Trigonal Ba2RuCoO6 from first principles

The starting structure is Materials Project mp-1228653.

Method
VASP relaxed the atoms and the lattice in PBE+U, with PBE PAW potentials (O, Co, Ru_pv, Ba_sv_GW), a 520 eV cutoff, Gaussian smearing of 0.05 eV, U = 3.32 eV on Co d and 5×5×2 k-points along the computed cell's own vectors. r2SCAN was run once at that geometry, with no U, from the same starting spins. The spins are collinear and spin–orbit coupling is left out, so no moment has an orbital part. An atom's moment is the part within a sphere round it, so the atoms' moments needn't add up to the cell's. In a test, such moments on V to Ni lay typically 0.2 to 0.4 μB from measured ordered moments. In a test, a search of spin orders like the one below ended with antiparallel spins for three in four known antiferromagnets, and with parallel ones for seven in eight ferromagnets.

Computing times, on virtual CPUs of a shared Intel Xeon server
Method | k-points | Work | Runs | Total CPU time
PBE+U (VASP) | 5×5×2 | 1 cell of 30 atoms, relaxed | 25 | 71 h
r2SCAN (VASP) | 5×5×2 | 1 cell of 30 atoms, fixed geometry | 1 | 9.4 h
A total includes any relaxation, mostly from another method's geometry, and further runs for band edges, spin states, other properties or references, whose cells and meshes can differ.

In a metal, r2SCAN tends to overstate moments. The PBE+U formation energy is against the pure elements, each relaxed by the same method but with no U on Co. It includes the fitted corrections of Wang et al. (2021) that the Materials Project uses: −0.687 eV for each O and −1.638 eV for each Co. In a test on known compounds, such values lay typically 0.05 eV per atom from measured enthalpies, and over 0.18 in one case of ten. It doesn't show whether the crystal is stable against other compounds.

Structure
The crystal is trigonal, P3m1 (No. 156), with a = 5.761 Å, c = 14.157 Å. These and the sites are of the conventional cell, and the computed one has 30 atoms.

Element | Site | Position | Spin moment in PBE+U (μB) | Spin moment in r2SCAN (μB)
O | 3d | 0.3401, 0.1701, 0.0828 | 0.20 | 0.27
O | 3d | 0.1697, 0.3394, 0.9199 | 0.22 | 0.28
O | 3d | 0.1682, 0.3363, 0.5847 | −0.16 | 0.26
O | 3d | 0.3334, 0.1667, 0.4201 | 0.13 | 0.22
O | 3d | 0.5164, 0.0329, 0.2481 | 0.04 | 0.09
O | 3d | 0.0326, 0.5163, 0.7511 | 0.02 | 0.12
Co | 1a | 0, 0, 0.4853 | 2.87 | 2.85
Co | 1a | 0, 0, 0.0022 | 2.86 | 2.89
Co | 1c | 2/3, 1/3, 0.3456 | 2.16 | 0.82
Ru | 1b | 1/3, 2/3, 0.6528 | −1.56 | 1.93
Ru | 1b | 1/3, 2/3, 0.8467 | 1.55 | 1.93
Ru | 1c | 2/3, 1/3, 0.1576 | 1.19 | 1.90
Ba | 1a | 0, 0, 0.2522 | 0.01 | 0.01
Ba | 1a | 0, 0, 0.7471 | 0.00 | 0.01
Ba | 1c | 2/3, 1/3, 0.5815 | 0.00 | 0.00
Ba | 1b | 1/3, 2/3, 0.4049 | 0.00 | 0.00
Ba | 1b | 1/3, 2/3, 0.0911 | 0.01 | 0.00
Ba | 1c | 2/3, 1/3, 0.9116 | 0.01 | 0.00

Results
Property | Method and value
Net spin moment of the 30-atom cell | PBE+U gives 10.75 μB, r2SCAN gives 16.88 μB
Formation energy | PBE+U gives −2.191 eV/atom
Volume | PBE+U gives 13.56 Å³ per atom

In PBE+U the state given has antiparallel spins that don't cancel, and no gap or one of under 0.1 eV. Its spins started with sizes of 0.6 μB on Co and 2 μB on Ru. The crystal was first relaxed from a start with parallel spins, and two other patterns of signs were then tried at that geometry. The first state is the one given. The nearest other had antiparallel spins that don't cancel, with a net moment of 3.00 μB for this cell, and lay 79 meV per atom of Co or Ru above it. An order that wasn't tried may lie lower. The relaxation kept the symmetry of the atoms and their starting spins. Any distortions of under 0.02 Å were then averaged out. r2SCAN reached another spin state than PBE+U did.